Relaxed structures: K2PdC2

Films of K2PdC2 with (11-20) faces were cut to different thicknesses. Each has the bulk's composition, and bare surfaces. Indices refer to the conventional cell of the ordered crystal (P-3m1). The in-plane lattice was held at the bulk's, and all atoms relaxed.

K2PdC2 (P-3m1), relaxed in PBE (Quantum ESPRESSO):
{"group": "P-3m1", "cell": {"a": 5.166, "c": 5.285}, "sites": [["C", "2c", 0, 0, 0.3796], ["K", "2d", "1/3", "2/3", 0.28], ["Pd", "1a", 0, 0, 0]]}

The (11-20) surface of K2PdC2 (P-3m1), 5.2 Å film, relaxed in PBE (Quantum ESPRESSO):
10
Lattice="5.2849 0 0 0 8.9474 0 0 0 15.5978" pbc="T T F"
K 3.553 2.236 6.174
K 1.731 6.712 6.174
Pd 0 0 7.801
C 2.007 0 7.801
C 3.278 0 7.801
Pd 0 4.474 7.797
C 2.007 4.474 7.797
C 3.278 4.474 7.797
K 1.731 2.238 9.424
K 3.553 6.709 9.424

The (11-20) surface of K2PdC2 (P-3m1), 7.8 Å film, relaxed in PBE (Quantum ESPRESSO):
15
Lattice="5.2849 0 0 0 8.9474 0 0 0 18.1957" pbc="T T F"
Pd 0 4.474 6.531
K 3.644 1.768 6.584
C 2.008 4.422 6.559
C 3.276 4.525 6.559
K 1.641 7.179 6.584
Pd 0 0 9.098
C 2.005 0.001 9.098
K 1.354 3.061 9.098
K 3.931 5.886 9.098
C 3.28 8.946 9.098
K 3.644 1.768 11.612
C 2.008 4.422 11.637
C 3.276 4.525 11.637
K 1.641 7.179 11.612
Pd 0 4.474 11.665

The (11-20) surface of K2PdC2 (P-3m1), 10.4 Å film, relaxed in PBE (Quantum ESPRESSO):
20
Lattice="5.2849 0 0 0 8.9474 0 0 0 20.7935" pbc="T T F"
K 3.586 1.802 6.483
K 1.698 7.146 6.483
C 2.008 4.423 6.812
Pd 0 4.474 6.789
C 3.276 4.524 6.812
Pd 0 0 8.795
C 2.006 0.008 8.819
C 3.279 8.939 8.819
K 1.412 3.004 9.288
K 3.873 5.943 9.288
K 3.873 1.47 11.506
K 1.412 7.478 11.506
Pd 0 4.474 11.999
C 2.006 4.482 11.975
C 3.279 4.466 11.975
Pd 0 0 14.004
C 3.276 0.05 13.981
C 2.008 8.897 13.981
K 1.698 2.672 14.311
K 3.586 6.275 14.311
